Magnetic moments of Ba3Co2Si4O14 (C2)

The starting structure is that of Ba3Fe2Ge4O14 (C2), with Fe replaced by Co, and Ge replaced by Si.

Method
VASP relaxed the atoms and the lattice in PBE+U, with PBE PAW potentials (O, Si, Co, Ba_sv_GW), a 520 eV cutoff, Gaussian smearing of 0.05 eV, U = 3.32 eV on Co d and 3×3×4 k-points along the computed cell's own vectors. r2SCAN was run once at that geometry, with no U, from the same starting spins. The spins are collinear and spin–orbit coupling is left out, so no moment has an orbital part. An atom's moment is the part within a sphere round it, so the atoms' moments needn't add up to the cell's. In a test, such moments on V to Ni lay typically 0.2 to 0.4 μB from measured ordered moments. In a test, a search of spin orders like the one below ended with antiparallel spins for three in four known antiferromagnets, and with parallel ones for seven in eight ferromagnets.

Computing times, on virtual CPUs of a shared Intel Xeon server
Method | k-points | Work | Runs | Total CPU time
PBE+U (VASP) | 3×3×4 | 1 cell of 23 atoms, relaxed | 18 | 16 h
r2SCAN (VASP) | 3×3×4 | 1 cell of 23 atoms, fixed geometry | 1 | 7.1 h
A total includes any relaxation, mostly from another method's geometry, and further runs for band edges, spin states, other properties or references, whose cells and meshes can differ.

The PBE+U formation energy is against the pure elements, each relaxed by the same method but with no U on Co. It includes the fitted corrections of Wang et al. (2021) that the Materials Project uses: −0.687 eV for each O and −1.638 eV for each Co. In a test on known compounds, such values lay typically 0.05 eV per atom from measured enthalpies, and over 0.18 in one case of ten. It doesn't show whether the crystal is stable against other compounds.

Structure
The crystal is monoclinic, C2 (No. 5), with a = 14.865 Å, b = 8.035 Å, c = 5.318 Å, β = 93.8°. These and the sites are of the conventional cell, and the computed one has 23 atoms.

Element | Site | Position | Spin moment in PBE+U (μB) | Spin moment in r2SCAN (μB)
O | 4c | 0.0674, 0.8348, 0.2028 | 0.00 | 0.01
O | 4c | 0.0522, 0.1701, 0.1988 | 0.20 | 0.24
O | 4c | 0.0970, 0.0099, 0.6650 | 0.09 | 0.10
O | 4c | 0.1735, 0.4937, 0.2042 | 0.00 | 0.00
O | 4c | 0.3426, 0.1992, 0.3960 | 0.00 | 0.00
O | 4c | 0.0934, 0.3895, 0.6314 | 0.05 | 0.05
O | 4c | 0.2702, 0.4471, 0.6479 | 0.00 | 0.00
Si | 4c | 0.3697, 0.3801, 0.5424 | 0.01 | 0.00
Si | 4c | 0.3308, 0.0019, 0.4949 | 0.00 | 0.00
Co | 2a | 0, 0.9997, 0 | 2.05 | 2.00
Co | 2b | 0, 0.1997, 1/2 | 3.04 | 2.98
Ba | 2a | 0, 0.5415, 0 | 0.00 | 0.00
Ba | 4c | 0.2965, 0.7032, 0.0244 | 0.00 | 0.00

Results
Net spin moment of the 23-atom cell: PBE+U gives 6.00 μB, r2SCAN gives 6.00 μB
Formation energy: PBE+U gives −2.915 eV/atom
Volume: PBE+U gives 13.78 Å³ per atom

In PBE+U the state given has parallel spins, and a gap at the computed k-points. Its spins started with sizes of 0.6 μB on Co. The crystal was first relaxed from a start with parallel spins, and one other pattern of signs was then tried at that geometry. The first state is the one given. The other had antiparallel spins that cancel, and lay 136 meV per atom of Co above it. An order that wasn't tried may lie lower. The relaxation kept the symmetry of the atoms and their starting spins. Any distortions of under 0.02 Å were then averaged out.